Relaxed structures: TiIr

The crystal structure of TiIr was changed from Cmmm to P4/mmm, Cmcm or CsCl type. The composition was held, and the atoms and the lattice relaxed within each structure's symmetry.

TiIr (Cmmm), relaxed in PBEsol (our DFT code):
{"group": "Cmmm", "cell": {"a": 5.893, "b": 6.81, "c": 2.905}, "sites": [["Ir", "4j", 0, 0.2732, 0.5], ["Ti", "4g", 0.2316, 0, 0]]}

TiIr (Cmmm), relaxed in AM05 (VASP):
{"group": "Cmmm", "cell": {"a": 5.884, "b": 6.801, "c": 2.902}, "sites": [["Ir", "4j", 0, 0.273, 0.5], ["Ti", "4g", 0.2316, 0, 0]]}

TiIr (Cmmm), relaxed in r2SCAN+rVV10 (our DFT code):
{"group": "Cmmm", "cell": {"a": 5.915, "b": 6.83, "c": 2.914}, "sites": [["Ir", "4j", 0, 0.2748, 0.5], ["Ti", "4g", 0.2308, 0, 0]]}

TiIr (Cmmm), relaxed in HSE06 (our DFT code):
{"group": "Cmmm", "cell": {"a": 5.914, "b": 6.848, "c": 2.907}, "sites": [["Ir", "4j", 0, 0.2788, 0.5], ["Ti", "4g", 0.2293, 0, 0]]}

TiIr (Cmmm), relaxed in HISS (our DFT code):
{"group": "Cmmm", "cell": {"a": 5.894, "b": 6.829, "c": 2.899}, "sites": [["Ir", "4j", 0, 0.2797, 0.5], ["Ti", "4g", 0.2283, 0, 0]]}

TiIr (P4/mmm), unstable to distortion according to a learned potential, relaxed in AM05 (VASP):
{"group": "P4/mmm", "cell": {"a": 2.896, "c": 3.47}, "sites": [["Ir", "1d", 0.5, 0.5, 0.5], ["Ti", "1a", 0, 0, 0]]}

TiIr (P4/mmm), unstable to distortion according to a learned potential, relaxed in HISS (our DFT code):
{"group": "P4/mmm", "cell": {"a": 2.898, "c": 3.486}, "sites": [["Ir", "1d", 0.5, 0.5, 0.5], ["Ti", "1a", 0, 0, 0]]}

TiIr (Cmcm), relaxed in AM05 (VASP):
{"group": "Cmcm", "cell": {"a": 6.853, "b": 8.151, "c": 4.162}, "sites": [["Ir", "8g", 0.2308, 0.3757, 0.75], ["Ti", "4c", 0, 0.1106, 0.75], ["Ti", "4c", 0, 0.3587, 0.25]]}

TiIr (Cmcm), relaxed in r2SCAN+rVV10 (our DFT code):
{"group": "Cmcm", "cell": {"a": 6.88, "b": 8.169, "c": 4.194}, "sites": [["Ir", "8g", 0.2292, 0.3757, 0.75], ["Ti", "4c", 0, 0.1097, 0.75], ["Ti", "4c", 0, 0.3577, 0.25]]}

TiIr (Cmcm), relaxed in HSE06 (our DFT code):
{"group": "Cmcm", "cell": {"a": 6.901, "b": 8.117, "c": 4.211}, "sites": [["Ir", "8g", 0.226, 0.3759, 0.75], ["Ti", "4c", 0, 0.1083, 0.75], ["Ti", "4c", 0, 0.356, 0.25]]}

TiIr (Cmcm), relaxed in HISS (our DFT code):
{"group": "Cmcm", "cell": {"a": 6.87, "b": 8.092, "c": 4.209}, "sites": [["Ir", "8g", 0.2244, 0.376, 0.75], ["Ti", "4c", 0, 0.1073, 0.75], ["Ti", "4c", 0, 0.3552, 0.25]]}

TiIr (Pm-3m), unstable to distortion according to a learned potential, relaxed in HSE06 (our DFT code):
{"group": "Pm-3m", "cell": {"a": 3.093}, "sites": [["Ir", "1b", 0.5, 0.5, 0.5], ["Ti", "1a", 0, 0, 0]]}

TiIr (Pm-3m), unstable to distortion according to a learned potential, relaxed in HISS (our DFT code):
{"group": "Pm-3m", "cell": {"a": 3.083}, "sites": [["Ir", "1b", 0.5, 0.5, 0.5], ["Ti", "1a", 0, 0, 0]]}
